Relaxed structures: PtPdF8

In PtPdF8, every F atom was replaced by Cl or Br. Each began in the structure of PtPdF8, and the atoms and the lattice relaxed within its symmetry.

PtPdF8 (C2), relaxed in RPBE (SIESTA):
{"group": "C2", "cell": {"a": 9.464, "b": 5.94, "c": 6.771, "beta": 133.8}, "sites": [["F", "4c", 0.0254, 0.2486, 0.3176], ["F", "4c", 0.0257, 0.7324, 0.3222], ["F", "4c", 0.2003, 0.0032, 0.1739], ["F", "4c", 0.2018, 0.4768, 0.176], ["Pd", "2b", 0, 0.5155, 0.5], ["Pt", "2a", 0, 0.2584, 0]]}

PtPdCl8 (Imm2), relaxed in RPBE (SIESTA):
{"group": "Imm2", "cell": {"a": 7.884, "b": 8.304, "c": 7.655}, "sites": [["Cl", "4c", 0.1971, 0.5, 0.2463], ["Cl", "4c", 0.2086, 0.5, 0.7742], ["Cl", "4d", 0, 0.1864, 0.9872], ["Cl", "4d", 0, 0.2011, 0.5334], ["Pd", "2b", 0, 0.5, 0.9823], ["Pt", "2a", 0, 0, 0.7395]]}

PtPdBr8 (Imm2), relaxed in RPBE (SIESTA):
{"group": "Imm2", "cell": {"a": 8.348, "b": 8.948, "c": 8.058}, "sites": [["Br", "4c", 0.1923, 0.5, 0.7526], ["Br", "4c", 0.2091, 0.5, 0.2274], ["Br", "4d", 0, 0.1821, 0.012], ["Br", "4d", 0, 0.2016, 0.4693], ["Pd", "2b", 0, 0.5, 0.0134], ["Pt", "2a", 0, 0, 0.2602]]}
